Relaxed structures: VW2CN2

In VW2CN2, every V atom was replaced by Ti, Cr or Ta. Each began in the structure of VW2CN2, and the atoms and the lattice relaxed within its symmetry.

VW2CN2 (Amm2), relaxed in LDA (SIESTA):
{"group": "Amm2", "cell": {"a": 2.766, "b": 2.83, "c": 14.59}, "sites": [["C", "2a", 0, 0, 0.2202], ["N", "2a", 0, 0, 0.5586], ["N", "2a", 0, 0, 0.8885], ["V", "2b", 0.5, 0, 0.6671], ["W", "2b", 0.5, 0, 0.002], ["W", "2b", 0.5, 0, 0.3302]]}

TiW2CN2 (Amm2), relaxed in LDA (SIESTA):
{"group": "Amm2", "cell": {"a": 2.785, "b": 2.871, "c": 14.82}, "sites": [["C", "2a", 0, 0, 0.2255], ["N", "2a", 0, 0, 0.5552], ["N", "2a", 0, 0, 0.888], ["Ti", "2b", 0.5, 0, 0.6676], ["W", "2b", 0.5, 0, 0.3315], ["W", "2b", 0.5, 0, 0.9989]]}

CrW2CN2 (Amm2), relaxed in r2SCAN (VASP):
{"group": "Amm2", "cell": {"a": 2.784, "b": 2.836, "c": 14.624}, "sites": [["C", "2a", 0, 0, 0.2187], ["Cr", "2b", 0.5, 0, 0.669], ["N", "2a", 0, 0, 0.5588], ["N", "2a", 0, 0, 0.8884], ["W", "2b", 0.5, 0, 0.0029], ["W", "2b", 0.5, 0, 0.3288]]}

CrW2CN2 (Amm2), relaxed in LDA (SIESTA):
{"group": "Amm2", "cell": {"a": 2.755, "b": 2.806, "c": 14.468}, "sites": [["C", "2a", 0, 0, 0.2179], ["Cr", "2b", 0.5, 0, 0.6681], ["N", "2a", 0, 0, 0.5597], ["N", "2a", 0, 0, 0.8886], ["W", "2b", 0.5, 0, 0.0032], ["W", "2b", 0.5, 0, 0.3292]]}

TaW2CN2 (Amm2), relaxed in PBEsol (VASP):
{"group": "Amm2", "cell": {"a": 2.85, "b": 2.903, "c": 15.062}, "sites": [["C", "2a", 0, 0, 0.2265], ["N", "2a", 0, 0, 0.5526], ["N", "2a", 0, 0, 0.8888], ["Ta", "2b", 0.5, 0, 0.6669], ["W", "2b", 0.5, 0, 0.3343], ["W", "2b", 0.5, 0, 0.9976]]}

TaW2CN2 (Amm2), relaxed in LDA (SIESTA):
{"group": "Amm2", "cell": {"a": 2.832, "b": 2.889, "c": 14.982}, "sites": [["C", "2a", 0, 0, 0.2262], ["N", "2a", 0, 0, 0.5529], ["N", "2a", 0, 0, 0.8887], ["Ta", "2b", 0.5, 0, 0.6667], ["W", "2b", 0.5, 0, 0.3342], ["W", "2b", 0.5, 0, 0.9978]]}

TaW2CN2 (Amm2), held on the lattice of VW2CN2, relaxed in PBEsol (VASP):
{"group": "Amm2", "cell": {"a": 2.78, "b": 2.842, "c": 14.662}, "sites": [["C", "2a", 0, 0, 0.2262], ["N", "2a", 0, 0, 0.5527], ["N", "2a", 0, 0, 0.8885], ["Ta", "2b", 0.5, 0, 0.6667], ["W", "2b", 0.5, 0, 0.3345], ["W", "2b", 0.5, 0, 0.998]]}

TaW2CN2 (Amm2), held on the lattice of VW2CN2, relaxed in r2SCAN (VASP):
{"group": "Amm2", "cell": {"a": 2.791, "b": 2.86, "c": 14.752}, "sites": [["C", "2a", 0, 0, 0.2261], ["N", "2a", 0, 0, 0.5528], ["N", "2a", 0, 0, 0.8886], ["Ta", "2b", 0.5, 0, 0.6668], ["W", "2b", 0.5, 0, 0.3343], ["W", "2b", 0.5, 0, 0.998]]}

TaW2CN2 (Amm2), held on the lattice of VW2CN2, relaxed in LDA (SIESTA):
{"group": "Amm2", "cell": {"a": 2.766, "b": 2.83, "c": 14.589}, "sites": [["C", "2a", 0, 0, 0.2259], ["N", "2a", 0, 0, 0.553], ["N", "2a", 0, 0, 0.8885], ["Ta", "2b", 0.5, 0, 0.6666], ["W", "2b", 0.5, 0, 0.3344], ["W", "2b", 0.5, 0, 0.9982]]}
